Crystal record: MgCd4O5 (I-4m2)

MgCd4O5 was derived from MgZn4O5 (I-4m2; itself made from ZnO by substitution) by replacing Zn by Cd.

VASP relaxed the cell in PBEsol, with PBE PAW potentials (O, Mg, Cd), a 520 eV cutoff, Gaussian smearing of 0.1 eV. That geometry also served for r2SCAN (VASP). A copy was also relaxed with the machine-learned potential PET-OMat-S.

Computing times, on virtual CPUs of a shared server
Method | k-points | One run
PBEsol (VASP) | 7×7×7 | 1.9 min on 2 CPUs
r2SCAN (VASP) | 7×7×7 | 6.1 min on 4 CPUs
PET-OMat-S | n/a | under 1 s on 1 CPU
One run is the wall time to compute the 10-atom cell from scratch, at fixed geometry with those k-points, plus any analysis of its bands, orbitals and charges, which differs between methods.

data_MgCd4O5
_symmetry_space_group_name_H-M 'I-4m2'
_symmetry_Int_Tables_number 119
_cell_length_a 3.502
_cell_length_b 3.502
_cell_length_c 24.99
_cell_angle_alpha 90
_cell_angle_beta 90
_cell_angle_gamma 90
loop_
_atom_site_label
_atom_site_fract_x
_atom_site_fract_y
_atom_site_fract_z
O1 0 0.5 0.1444
O2 0.5 0 0.0386
O3 0.5 0 0.25
Mg1 0 0 0.5
Cd1 0 0 0.3028
Cd2 0 0 0.0915

Mg has 4 O at 2.00 Å; Cd has 4 O at 2.19 Å.

At 0 K, PET-OMat-S finds no imaginary vibration in a supercell of 40 atoms.

Band gap (eV): PBEsol gives 0.05, r2SCAN gives 0.47
Formation energy (eV/atom): PBEsol gives −1.339
Volume per atom (Å³): PBEsol gives 15.33, PET-OMat-S gives 16.00
Bulk modulus (GPa): PET-OMat-S gives 95
Harmonic-mean electron mass (m_e): r2SCAN gives 0.128
Harmonic-mean hole mass (m_e): r2SCAN gives 0.37

The PBEsol gap is so narrow that the bands may be crossed or inverted.